Relaxed structures from a DFT study of C on Be's site in BeO (P63mc)

They can include metastable forms and reference structures, such as a clean host or a free molecule. Learned potentials proposed many of the starting structures, and made any amorphous part.

A periodic cell (Be111CO112, charge -2), relaxed in r2SCAN:
224
Lattice="-1.3454 11.6517 -4.3705 -9.4179 6.991 4.3705 9.4179 -2.3303 8.741" pbc="T T T"
O -1.338 8.542 -2.715
O -2.692 10.862 -2.715
O 0.017 10.865 -2.716
O -4.037 13.224 -2.707
Be -1.337 10.118 -2.195
Be -2.666 12.428 -2.166
O -1.358 5.41 -0.513
O -2.682 7.77 -0.534
O 0.005 7.751 -0.528
O -4.029 10.092 -0.537
O -1.334 10.096 -0.529
O 1.357 10.084 -0.53
O -5.389 12.432 -0.538
O -2.735 12.404 -0.473
O -6.733 14.76 -0.526
Be -2.7 6.232 0.01
Be 0.017 6.178 0.01
Be -1.334 8.547 0
Be 1.355 8.538 -0.001
Be -4.032 8.553 -0.002
Be -5.366 10.882 -0.014
Be -2.684 10.878 0.008
Be 0.016 10.875 0.011
Be -6.722 13.209 -0.003
Be -4.038 13.2 0.021
Be -8.074 15.545 0.005
Be -5.387 15.54 0.017
O -0.497 2.843 0.233
Be -1.621 3.925 0.154
O 1.399 3.892 1.638
O -6.704 8.563 1.62
O -4.028 8.561 1.649
O -8.009 10.899 1.558
O -5.343 10.892 1.631
O -6.711 13.215 1.648
O -4.089 3.897 1.662
O -5.39 6.228 1.653
O 0.002 6.206 1.659
O 2.707 6.22 1.653
O -2.714 6.255 1.66
O -1.334 8.547 1.655
O 1.353 8.542 1.652
O 4.045 8.549 1.652
O -2.671 10.87 1.662
O 0.013 10.866 1.665
O 2.691 10.88 1.65
O -9.414 13.193 1.656
O -4.032 13.214 1.671
O -1.337 13.203 1.651
O -8.069 15.527 1.659
O -5.384 15.546 1.664
Be -0.045 3.018 1.834
O -1.52 3.997 1.786
O 0.02 1.472 1.986
Be 1.346 0.773 2.209
Be -2.742 3.111 2.249
Be 2.695 3.095 2.193
Be -4.051 5.449 2.194
Be 1.351 5.412 2.187
Be 4.049 5.436 2.188
Be -1.375 5.479 2.244
Be -5.383 7.782 2.194
Be -2.693 7.788 2.188
Be 0.011 7.761 2.182
Be 2.704 7.769 2.187
Be -6.689 10.104 2.165
Be -4.014 10.109 2.184
Be -1.33 10.101 2.187
Be 1.355 10.099 2.187
Be 4.049 10.107 2.197
Be -8.052 12.412 2.172
Be -5.365 12.434 2.187
Be -2.67 12.438 2.172
Be -0.002 12.437 2.17
Be -9.415 14.751 2.189
Be -6.721 14.761 2.19
Be -4.03 14.768 2.187
Be -8.076 17.092 2.18
C -9.079 10.08 3.668
O 4.054 0.775 3.837
O 2.704 3.103 3.843
O 5.397 3.109 3.841
O -6.711 5.422 3.841
O -4.028 5.439 3.844
O 1.353 5.444 3.837
O 4.04 5.427 3.837
O -7.928 7.741 3.773
O 5.364 7.727 3.835
O -5.321 7.764 3.837
O -2.67 7.78 3.839
O 0.013 7.773 3.834
O 2.692 7.767 3.833
O -6.525 10.102 3.808
O -3.963 10.109 3.837
O -1.321 10.1 3.839
O 1.344 10.1 3.836
O 3.992 10.1 3.837
O -5.346 12.443 3.84
O -2.673 12.437 3.837
O -0.003 12.434 3.834
O -8.018 12.458 3.824
O -6.708 14.769 3.841
O -4.031 14.767 3.836
O 1.404 0.748 3.901
O -2.719 3.101 3.882
O -0.005 3.143 3.913
O -1.346 5.475 3.877
Be 0.005 1.576 4.278
Be 4.041 -0.776 4.371
Be 2.701 1.55 4.382
Be 5.387 1.554 4.368
Be -1.327 3.88 4.362
Be 1.323 3.871 4.356
Be 4.037 3.879 4.369
Be -5.382 6.221 4.367
Be -2.689 6.226 4.382
Be 0.011 6.217 4.375
Be 2.697 6.212 4.36
Be 5.385 6.212 4.37
Be -8.079 6.295 4.358
Be -6.722 8.538 4.352
Be -1.329 8.548 4.369
Be 1.357 8.548 4.364
Be -4.014 8.553 4.369
Be 4.052 8.552 4.357
Be 6.73 8.592 4.354
Be -7.8 10.893 4.365
Be -5.284 10.883 4.376
Be -2.651 10.886 4.37
Be 0.011 10.883 4.366
Be 2.69 10.875 4.372
Be -6.695 13.224 4.373
Be -4.014 13.219 4.371
Be -1.339 13.22 4.367
Be 1.327 13.214 4.373
Be -5.367 15.548 4.376
O 6.713 -0.76 5.996
O 2.701 1.563 6.034
O 5.372 1.565 6.012
O -1.352 3.896 6.034
O 1.363 3.892 6.027
O 4.045 3.888 6.022
O 6.736 3.88 6.029
O -5.376 6.217 6.025
O -2.693 6.226 6.025
O 0.012 6.22 6.021
O 2.705 6.218 6.009
O 5.389 6.206 6.024
O -6.706 8.547 6.026
O -4.021 8.555 6.022
O -1.334 8.551 6.018
O 1.354 8.551 6.013
O 4.048 8.55 6.013
O -5.346 10.88 6.029
O -2.672 10.882 6.023
O 0.005 10.883 6.017
O 2.688 10.884 6.023
O -4.026 13.204 6.02
O -1.342 13.206 6.021
O 1.33 13.21 6.024
O -2.687 15.514 5.992
Be 0.006 3.106 6.527
Be -1.344 5.438 6.547
Be 1.361 5.435 6.545
Be 0.011 7.77 6.548
Be 2.711 7.773 6.535
Be 5.4 7.772 6.546
Be 1.352 10.109 6.546
Be 4.053 10.11 6.545
Be 4.032 0.782 6.556
Be 6.719 0.776 6.551
Be 2.694 3.114 6.557
Be 5.383 3.109 6.559
Be 8.081 3.076 6.564
Be -4.037 5.446 6.559
Be 4.045 5.439 6.552
Be 6.738 5.439 6.554
Be -5.381 7.777 6.55
Be -2.686 7.775 6.551
Be -4.019 10.103 6.562
Be -1.334 10.107 6.552
Be -2.681 12.437 6.561
Be -0.004 12.438 6.561
Be 2.669 12.437 6.564
Be -4.019 14.764 6.566
Be -1.342 14.776 6.558
O 7.9 -1.657 8.124
O 3.995 0.781 8.206
O 6.605 0.799 8.188
O 0.007 3.112 8.192
O 2.693 3.113 8.208
O 5.369 3.121 8.215
O -4.032 5.444 8.205
O -1.348 5.441 8.183
O 1.363 5.44 8.181
O 4.045 5.442 8.201
O -2.686 7.774 8.19
O 0.01 7.772 8.187
O 2.713 7.77 8.172
O -1.337 10.104 8.198
O 1.348 10.113 8.186
O -2.682 12.427 8.212
O 0 12.429 8.212
O -1.338 14.767 8.201
Be 6.773 -0.787 8.73
Be 5.31 1.556 8.745
Be -1.335 3.889 8.736
Be 1.346 3.892 8.74
Be 4.028 3.897 8.748
Be -2.684 6.22 8.74
Be 0.007 6.194 8.712
Be 2.697 6.223 8.733
Be -1.345 8.548 8.72
Be 1.376 8.556 8.701
Be -2.679 10.879 8.746
Be 0.005 10.877 8.742
Be -1.339 13.232 8.742
O 0.002 6.164 10.311
O -1.363 8.547 10.347
O 1.349 3.875 10.373
Be 0.014 7.719 10.765
Be 2.679 3.121 10.939
Be -1.345 5.431 10.963
Be 1.348 5.449 10.96

A periodic cell (Be111CO112, charge -4), relaxed in r2SCAN:
224
Lattice="-1.3454 11.6517 -4.3705 -9.4179 6.991 4.3705 9.4179 -2.3303 8.741" pbc="T T T"
O -1.352 8.541 -2.708
O -2.701 10.849 -2.7
O 0.004 10.847 -2.699
O -4.052 13.214 -2.701
Be -1.349 10.117 -2.193
Be -2.656 12.451 -2.214
O -1.413 5.563 -0.523
O -2.716 7.811 -0.521
O -0.003 7.799 -0.521
O -4.051 10.101 -0.523
O -1.349 10.106 -0.519
O 1.354 10.1 -0.519
O -5.387 12.423 -0.526
O -2.718 12.411 -0.499
O -6.712 14.733 -0.521
C -0.003 3.259 -0.38
Be -1.459 3.94 0.004
Be -0.003 6.218 0.006
Be -2.725 6.263 0.025
Be -4.062 8.561 0.017
Be -1.353 8.562 0.006
Be 1.351 8.556 0.009
Be -5.387 10.878 0.006
Be -2.697 10.888 0.004
Be 0.002 10.886 0.004
Be -6.717 13.199 0.008
Be -4.026 13.202 0.005
Be -8.058 15.514 0.011
Be -5.37 15.529 0.006
Be -0.003 2.978 1.323
O -8.022 10.986 1.621
O -4.062 3.885 1.662
O -1.438 3.944 1.67
O 1.431 3.937 1.672
O -5.395 6.216 1.664
O -2.718 6.243 1.671
O -0.003 6.218 1.66
O 2.706 6.235 1.674
O -1.351 8.546 1.661
O 1.346 8.544 1.661
O -6.759 8.604 1.651
O -4.055 8.556 1.662
O 4.043 8.551 1.665
O -5.364 10.898 1.652
O -2.689 10.863 1.665
O 0.005 10.859 1.666
O 2.7 10.874 1.659
O -9.418 13.233 1.665
O -6.697 13.243 1.657
O -4.031 13.207 1.664
O -1.344 13.173 1.677
O -8.067 15.53 1.671
O -5.381 15.552 1.659
O -0.002 1.518 1.825
Be 1.305 0.795 2.157
Be -2.677 3.112 2.2
Be 2.668 3.098 2.201
Be -4.053 5.441 2.192
Be -1.352 5.422 2.201
Be 1.344 5.417 2.202
Be 4.026 5.407 2.195
Be -5.451 7.775 2.209
Be -2.712 7.776 2.196
Be -0.002 7.758 2.188
Be 2.707 7.776 2.198
Be -6.727 10.126 2.192
Be -4.04 10.1 2.195
Be -1.344 10.096 2.192
Be 1.357 10.096 2.193
Be 4.102 10.106 2.21
Be -5.366 12.441 2.199
Be -2.679 12.429 2.191
Be -0.009 12.425 2.19
Be -8.034 12.497 2.216
Be -9.422 14.778 2.199
Be -6.711 14.783 2.202
Be -4.03 14.763 2.203
Be -8.083 17.098 2.188
O 4.045 0.773 3.846
O 5.381 3.1 3.845
O -4.028 5.428 3.842
O 4.019 5.403 3.848
O -7.838 7.609 3.817
O -5.319 7.76 3.848
O -2.676 7.774 3.844
O 0 7.767 3.842
O 2.679 7.762 3.845
O 6.49 9.941 3.817
O -6.654 10.107 3.824
O -4.014 10.097 3.845
O -1.342 10.091 3.846
O 1.333 10.088 3.844
O 3.976 10.09 3.846
O -5.373 12.433 3.845
O -2.694 12.416 3.847
O 0 12.413 3.845
O -8.011 12.551 3.848
O -4.058 14.74 3.832
O 1.369 0.756 3.871
O -2.7 3.099 3.854
O 2.696 3.089 3.855
O -6.679 5.357 3.856
O -1.349 5.449 3.852
O 1.343 5.444 3.853
O 5.33 7.686 3.855
O -6.708 14.797 3.851
O -0.002 3.115 4.007
Be -0.001 1.585 4.31
Be -8.063 6.213 4.346
Be 6.714 8.544 4.345
Be 4.047 -0.776 4.384
Be 2.68 1.543 4.378
Be 5.383 1.549 4.378
Be -1.312 3.855 4.361
Be 1.309 3.852 4.363
Be 4.018 3.865 4.382
Be -5.39 6.207 4.366
Be -2.69 6.21 4.367
Be -0.001 6.199 4.377
Be 2.686 6.204 4.369
Be 5.363 6.189 4.379
Be -6.747 8.515 4.378
Be -4.028 8.539 4.377
Be -1.338 8.537 4.38
Be 1.346 8.535 4.377
Be 4.046 8.539 4.366
Be 5.399 10.848 4.378
Be -7.964 10.928 4.375
Be -5.364 10.869 4.382
Be -2.686 10.873 4.38
Be 0 10.871 4.378
Be 2.685 10.865 4.375
Be -6.698 13.249 4.398
Be -4.033 13.205 4.391
Be -1.346 13.207 4.387
Be 1.339 13.198 4.389
Be -5.356 15.548 4.391
Be -2.676 15.517 4.436
O 6.754 -0.716 6.022
O 2.689 1.543 6.034
O 5.36 1.576 6.022
O -1.37 3.881 6.032
O 1.368 3.876 6.033
O 4.03 3.887 6.032
O 6.698 3.919 6.024
O -5.383 6.213 6.033
O -2.708 6.223 6.007
O 0 6.203 6.02
O 2.705 6.22 6.009
O 5.368 6.209 6.037
O -6.717 8.545 6.04
O -4.032 8.536 6.032
O -1.339 8.528 6.031
O 1.346 8.528 6.03
O 4.037 8.542 6.029
O -2.69 10.837 6.029
O 0.007 10.837 6.025
O 2.693 10.849 6.03
O -5.368 10.852 6.033
O -4.068 13.127 6.031
O -1.346 13.097 6.026
O 1.374 13.123 6.031
O -2.733 15.272 5.983
Be -0.002 3.097 6.536
Be -1.371 5.414 6.539
Be 1.369 5.41 6.54
Be -1.347 14.737 6.529
Be 4.032 0.775 6.565
Be 6.724 0.806 6.564
Be 2.682 3.101 6.574
Be 5.365 3.119 6.571
Be 8.033 3.174 6.586
Be -4.037 5.447 6.567
Be 4.028 5.437 6.572
Be 6.712 5.461 6.566
Be 0.004 7.74 6.58
Be -5.397 7.769 6.559
Be -2.693 7.759 6.564
Be 2.699 7.761 6.561
Be 5.388 7.774 6.556
Be -4.04 10.084 6.564
Be -1.341 10.084 6.562
Be 1.351 10.083 6.562
Be 4.053 10.097 6.557
Be -2.696 12.405 6.556
Be 0.004 12.404 6.557
Be 2.699 12.402 6.566
Be -4.023 14.711 6.574
O -1.409 5.407 8.126
O 1.407 5.404 8.127
O 4.018 0.767 8.211
O 6.65 0.79 8.195
O -0.002 3.087 8.182
O 2.709 3.08 8.203
O 5.363 3.123 8.22
O -4.031 5.449 8.22
O 4.03 5.441 8.222
O 0.001 7.741 8.227
O -2.688 7.774 8.204
O 2.689 7.771 8.203
O -1.342 10.102 8.203
O 1.343 10.101 8.205
O -2.699 12.41 8.215
O 0.005 12.412 8.218
O -1.347 14.728 8.214
Be -0.001 6.064 8.678
Be -1.34 8.538 8.748
Be 1.341 8.537 8.748
Be -2.695 10.874 8.746
Be -1.348 13.214 8.736
Be 5.355 1.551 8.752
Be 1.328 3.863 8.806
Be 4.009 3.883 8.761
Be -2.657 6.208 8.764
Be 2.654 6.205 8.765
Be 0 10.876 8.75
O -0.001 5.579 10.072
O 1.384 3.618 10.354
O -1.397 8.655 10.361
Be 2.675 3.059 10.943
Be -1.137 5.773 11.143
Be 1.132 5.776 11.146
Be -0.001 8.233 11.073
O -0.003 6.884 11.703

A periodic cell (Be111CO112, charge -3, atomic moments summing to 0.6 μB), relaxed in r2SCAN:
224
Lattice="-1.3454 11.6517 -4.3705 -9.4179 6.991 4.3705 9.4179 -2.3303 8.741" pbc="T T T"
O -1.342 8.539 -2.715
O -2.693 10.855 -2.721
O 0.013 10.85 -2.711
O -4.021 13.216 -2.709
Be -1.342 10.108 -2.187
Be -2.703 12.397 -2.159
C 0.177 3.216 -0.685
O -1.375 5.474 -0.534
O -2.695 7.784 -0.531
O 0.003 7.772 -0.529
O -4.04 10.088 -0.534
O -1.339 10.103 -0.523
O 1.362 10.08 -0.527
O -5.394 12.428 -0.536
O -2.774 12.38 -0.47
O -6.725 14.757 -0.53
Be -1.431 3.846 0.035
Be -2.693 6.228 0.007
Be 0.01 6.182 -0.006
Be -1.34 8.55 0
Be 1.355 8.54 0.002
Be -4.042 8.552 0.004
Be -5.377 10.879 -0.003
Be -2.695 10.875 0.03
Be 0.019 10.868 0.034
Be -6.721 13.206 -0.004
Be -4.041 13.203 0.028
Be -8.067 15.536 0.002
O -0.528 2.523 0.283
O 1.377 3.886 1.643
O -6.718 8.567 1.633
O -8.029 10.91 1.564
O -5.359 10.892 1.642
O -9.415 13.2 1.648
O -6.711 13.218 1.642
Be -0.056 2.978 1.705
O -4.062 3.894 1.657
O -1.453 3.991 1.74
O -5.387 6.225 1.657
O 0.003 6.217 1.655
O 2.704 6.219 1.66
O -2.712 6.253 1.66
O -1.34 8.544 1.655
O 1.355 8.541 1.656
O -4.036 8.558 1.653
O 4.044 8.551 1.654
O -2.68 10.861 1.676
O 0.008 10.857 1.68
O 2.686 10.879 1.652
O -4.038 13.216 1.673
O -1.34 13.192 1.747
O -8.068 15.524 1.659
O -5.384 15.547 1.655
Be 1.393 0.736 2.221
O 0.031 1.468 2.207
Be -2.694 3.124 2.216
Be 2.672 3.097 2.192
Be -4.041 5.447 2.189
Be 1.336 5.404 2.189
Be 4.038 5.432 2.19
Be -1.36 5.463 2.223
Be -5.396 7.784 2.198
Be -2.697 7.782 2.188
Be 0.009 7.76 2.18
Be 2.703 7.766 2.192
Be -6.735 10.111 2.186
Be -4.031 10.109 2.191
Be -1.337 10.098 2.195
Be 1.353 10.098 2.194
Be 4.053 10.113 2.206
Be -8.059 12.418 2.182
Be -5.369 12.436 2.192
Be -2.657 12.447 2.177
Be -0.025 12.446 2.178
Be -9.417 14.748 2.192
Be -6.717 14.759 2.189
Be -4.03 14.766 2.191
Be -8.072 17.082 2.185
O 6.506 9.907 3.7
O 4.06 0.773 3.839
O 5.387 3.109 3.837
O -6.704 5.404 3.841
O -4.028 5.439 3.841
O 1.349 5.446 3.842
O 4.028 5.415 3.841
O -7.92 7.689 3.789
O 5.344 7.696 3.836
O -5.329 7.768 3.837
O -2.676 7.781 3.839
O 0.008 7.774 3.834
O 2.688 7.763 3.838
O -6.598 10.117 3.822
O -3.994 10.103 3.841
O -1.332 10.101 3.847
O 1.341 10.097 3.843
O 3.992 10.101 3.838
O -5.355 12.441 3.845
O -7.997 12.528 3.82
O -6.702 14.785 3.842
O -4.035 14.762 3.838
O 1.451 0.718 3.911
Be 0.013 1.582 3.886
O -2.702 3.105 3.867
O 2.696 3.095 3.852
O -1.348 5.474 3.869
O -2.69 12.427 3.859
O 0.012 12.426 3.859
O 0 3.16 3.981
Be -6.761 8.547 4.349
Be 6.715 8.548 4.338
Be -7.93 10.95 4.344
Be 4.045 -0.778 4.373
Be 2.707 1.546 4.404
Be 5.387 1.554 4.365
Be -4.03 3.885 4.376
Be -1.319 3.877 4.379
Be 1.32 3.869 4.383
Be 4.026 3.872 4.374
Be -5.386 6.223 4.362
Be -2.687 6.223 4.374
Be 0.006 6.213 4.374
Be 2.688 6.208 4.365
Be 5.372 6.194 4.371
Be -8.074 6.266 4.355
Be -1.334 8.548 4.368
Be 1.355 8.546 4.366
Be -4.027 8.55 4.369
Be 4.051 8.558 4.356
Be -5.332 10.878 4.378
Be -2.675 10.884 4.374
Be 0.01 10.884 4.371
Be 2.701 10.876 4.368
Be -6.693 13.239 4.376
Be -4.022 13.211 4.377
Be -1.341 13.214 4.356
Be 1.34 13.209 4.379
Be -5.364 15.549 4.377
O 6.707 -0.758 5.98
O 2.701 1.564 6.049
O 5.362 1.567 6.006
O -1.362 3.898 6.048
O 4.038 3.889 6.028
O 6.724 3.89 6.019
O -5.38 6.216 6.023
O -2.695 6.223 6.019
O 0.008 6.217 6.021
O 2.702 6.219 6.015
O 5.383 6.204 6.025
O -6.716 8.542 6.028
O -1.337 8.546 6.015
O 1.357 8.549 6.014
O -4.028 8.55 6.021
O 4.047 8.551 6.016
O -5.365 10.876 6.034
O -2.682 10.871 6.026
O 0.008 10.874 6.021
O 2.692 10.883 6.021
O -4.034 13.195 6.027
O -1.339 13.195 6.024
O 1.341 13.204 6.029
O -2.69 15.494 5.977
O 1.371 3.895 6.05
Be 6.725 0.784 6.534
Be 0.004 3.076 6.521
Be -2.691 7.769 6.546
Be 0.012 7.765 6.548
Be 2.709 7.771 6.544
Be -1.337 10.103 6.548
Be 1.357 10.106 6.549
Be 4.056 10.114 6.544
Be 4.033 0.783 6.563
Be 2.69 3.112 6.571
Be 5.382 3.11 6.557
Be 8.076 3.078 6.564
Be -4.037 5.444 6.555
Be -1.346 5.432 6.553
Be 1.356 5.432 6.557
Be 4.039 5.438 6.56
Be 6.731 5.436 6.559
Be -5.383 7.775 6.552
Be 5.39 7.766 6.551
Be -4.034 10.099 6.559
Be -2.684 12.43 6.555
Be 0 12.432 6.558
Be 2.688 12.435 6.56
Be -4.023 14.759 6.565
Be -1.343 14.768 6.551
O 4.017 0.783 8.211
O 6.647 0.803 8.162
O 0.011 3.116 8.21
O 2.696 3.11 8.22
O 5.369 3.122 8.21
O -4.029 5.441 8.2
O -1.352 5.441 8.186
O 1.359 5.443 8.192
O 4.037 5.438 8.208
O -2.693 7.773 8.176
O 0.005 7.772 8.179
O 2.704 7.77 8.18
O -1.34 10.112 8.183
O 1.347 10.113 8.185
O -2.688 12.418 8.209
O 0.002 12.424 8.212
O -1.34 14.741 8.201
Be 6.859 -0.763 8.724
Be 5.36 1.555 8.739
Be -1.333 3.88 8.73
Be 1.342 3.892 8.749
Be -2.686 6.222 8.733
Be 0.001 6.198 8.726
Be 2.689 6.223 8.748
Be -1.354 8.554 8.701
Be 1.363 8.555 8.712
Be -2.685 10.873 8.742
Be 0.004 10.874 8.741
Be -1.343 13.216 8.74
Be 4.03 3.89 8.752
O -0.015 6.172 10.319
O -1.401 8.57 10.291
O 1.347 3.872 10.38
Be -0.034 7.748 10.811
Be 2.679 3.119 10.94
Be -1.352 5.418 10.939
Be 1.32 5.465 10.989

A periodic cell (Be111CO112, charge -1, atomic moments summing to 0.8 μB), relaxed in r2SCAN:
224
Lattice="-1.3454 11.6517 -4.3705 -9.4179 6.991 4.3705 9.4179 -2.3303 8.741" pbc="T T T"
O -1.343 8.539 -2.716
O -2.694 10.868 -2.718
O 0 10.878 -2.719
O -4.046 13.215 -2.716
Be -1.346 10.116 -2.198
Be -2.66 12.442 -2.192
O -1.357 5.39 -0.507
O -0.002 7.742 -0.529
O -2.688 7.761 -0.532
O -4.031 10.09 -0.54
O -1.342 10.091 -0.531
O 1.345 10.085 -0.534
O -5.389 12.429 -0.538
O -2.726 12.41 -0.49
O -6.735 14.758 -0.527
O -0.601 2.684 -0.032
Be -2.712 6.228 0.008
Be 0.005 6.185 0.015
Be -4.037 8.548 -0.004
Be -1.341 8.543 -0.003
Be 1.344 8.539 -0.001
Be -5.366 10.877 -0.017
Be -2.688 10.875 0
Be 0.004 10.873 0.004
Be 2.685 10.872 -0.003
Be -6.724 13.209 -0.007
Be -4.039 13.196 0.013
Be -8.082 15.547 0.002
Be -5.392 15.538 0.01
Be -1.634 3.932 0.156
O 4.036 8.544 1.65
O -6.711 8.56 1.624
O -4.03 8.55 1.647
O -8.008 10.9 1.556
O -5.353 10.885 1.634
O 2.68 10.877 1.647
O -6.719 13.211 1.649
O -1.346 13.206 1.644
O -4.072 3.892 1.664
O 1.368 3.891 1.66
O -5.391 6.222 1.654
O -2.706 6.229 1.657
O -0.002 6.207 1.66
O 2.696 6.214 1.651
O -1.343 8.542 1.651
O 1.344 8.54 1.651
O -2.679 10.869 1.657
O 0.001 10.868 1.66
O -9.416 13.188 1.659
O -4.039 13.21 1.664
O -8.078 15.53 1.656
O -5.389 15.541 1.657
O -1.428 3.941 1.751
O 0.008 1.543 1.917
Be 1.319 0.792 2.189
Be -2.729 3.094 2.23
Be -0.014 3.066 2.207
Be 2.7 3.089 2.198
Be -4.054 5.443 2.196
Be 1.348 5.434 2.198
Be 4.043 5.432 2.19
Be -1.365 5.464 2.232
Be -5.384 7.775 2.191
Be -2.694 7.776 2.189
Be 0.001 7.766 2.185
Be 2.695 7.769 2.186
Be -6.684 10.099 2.161
Be -4.019 10.102 2.181
Be -1.339 10.097 2.186
Be 1.343 10.098 2.186
Be 4.031 10.1 2.194
Be -8.054 12.423 2.165
Be -5.37 12.431 2.184
Be -2.683 12.431 2.175
Be -0.007 12.431 2.175
Be -9.421 14.753 2.187
Be -6.731 14.764 2.184
Be -4.04 14.762 2.187
Be -8.088 17.097 2.176
C -9.083 9.976 3.662
O 6.507 9.96 3.743
O 4.043 0.774 3.837
O 2.691 3.101 3.845
O 5.388 3.105 3.842
O -6.723 5.427 3.84
O -4.036 5.438 3.843
O 1.346 5.442 3.842
O 4.03 5.419 3.837
O 5.348 7.708 3.835
O -7.947 7.75 3.774
O -5.337 7.767 3.836
O -2.679 7.772 3.839
O 0.002 7.767 3.836
O 2.68 7.76 3.832
O -6.591 10.11 3.822
O -3.99 10.102 3.836
O -1.338 10.096 3.838
O 1.326 10.094 3.837
O 3.967 10.091 3.835
O -8.039 12.428 3.832
O -5.363 12.437 3.839
O -2.685 12.431 3.834
O -0.015 12.43 3.833
O -6.723 14.762 3.837
O -4.04 14.759 3.832
O 1.38 0.756 3.885
O -2.71 3.103 3.866
O -0.004 3.146 3.879
O -1.352 5.459 3.866
Be -0.002 1.548 4.325
Be 2.691 1.544 4.38
Be 5.379 1.551 4.37
Be -1.351 3.889 4.381
Be 1.342 3.884 4.378
Be 4.034 3.875 4.372
Be -5.392 6.219 4.366
Be -2.699 6.222 4.38
Be 0.001 6.217 4.378
Be 2.694 6.211 4.365
Be 5.377 6.199 4.372
Be -8.098 6.291 4.359
Be -6.726 8.526 4.36
Be -4.023 8.545 4.371
Be -1.34 8.545 4.37
Be 1.346 8.544 4.366
Be 4.038 8.539 4.356
Be 6.708 8.568 4.353
Be 5.373 10.829 4.353
Be -7.821 10.931 4.423
Be -5.305 10.879 4.374
Be -2.669 10.88 4.372
Be -0.004 10.878 4.367
Be 2.669 10.872 4.37
Be -6.7 13.226 4.372
Be -4.024 13.212 4.373
Be -1.35 13.211 4.371
Be 1.316 13.209 4.374
Be -5.376 15.541 4.374
Be -2.692 15.53 4.365
O 6.703 -0.766 5.997
O 2.692 1.557 6.031
O 5.373 1.559 6.016
O -1.353 3.889 6.029
O 1.353 3.886 6.025
O 4.039 3.882 6.023
O 6.736 3.868 6.033
O -5.385 6.215 6.022
O -2.699 6.22 6.024
O 0.003 6.216 6.023
O 2.696 6.211 6.011
O 5.386 6.2 6.026
O -6.715 8.549 6.025
O -4.029 8.548 6.023
O -1.342 8.546 6.021
O 1.346 8.545 6.018
O 4.041 8.545 6.011
O -5.363 10.875 6.026
O -2.684 10.873 6.025
O -0.004 10.876 6.019
O 2.682 10.881 6.022
O -4.035 13.194 6.02
O -1.348 13.2 6.022
O 1.33 13.205 6.024
O -2.697 15.506 5.988
Be 0 3.103 6.543
Be 1.353 5.433 6.549
Be 0.002 7.767 6.549
Be 2.706 7.767 6.534
Be 5.396 7.771 6.543
Be 1.345 10.107 6.543
Be 4.044 10.103 6.544
Be 4.025 0.776 6.556
Be 6.707 0.764 6.559
Be 2.692 3.106 6.559
Be 5.377 3.104 6.561
Be 8.079 3.077 6.565
Be -4.046 5.442 6.558
Be -1.353 5.437 6.55
Be 4.041 5.435 6.554
Be 6.734 5.434 6.554
Be -5.389 7.771 6.551
Be -2.693 7.77 6.554
Be -4.028 10.096 6.563
Be -1.342 10.101 6.555
Be -2.688 12.429 6.56
Be -0.009 12.432 6.561
Be 2.67 12.432 6.564
Be -4.031 14.753 6.566
Be -1.351 14.767 6.556
O 3.983 0.779 8.207
O 6.586 0.795 8.204
O -0.001 3.105 8.193
O 2.684 3.11 8.208
O 5.362 3.116 8.217
O -4.041 5.437 8.205
O -1.355 5.433 8.186
O 1.356 5.433 8.186
O 4.038 5.438 8.202
O -2.691 7.77 8.199
O 0.007 7.766 8.2
O 2.71 7.766 8.172
O -1.341 10.093 8.208
O 1.345 10.11 8.186
O -2.688 12.417 8.212
O -0.005 12.425 8.212
O -1.35 14.762 8.199
Be 5.294 1.554 8.748
Be 1.339 3.883 8.742
Be 4.021 3.893 8.748
Be -2.695 6.214 8.74
Be -0.001 6.177 8.706
Be 2.695 6.218 8.732
Be -1.353 8.541 8.723
Be 1.383 8.559 8.68
Be -2.685 10.872 8.747
Be 0 10.877 8.739
Be -1.346 13.225 8.74
O -0.003 6.165 10.322
O 1.344 3.871 10.376
O -1.332 8.525 10.382
Be 0.073 7.724 10.655
Be 2.676 3.113 10.94
Be -1.374 5.406 10.956
Be 1.351 5.431 10.954
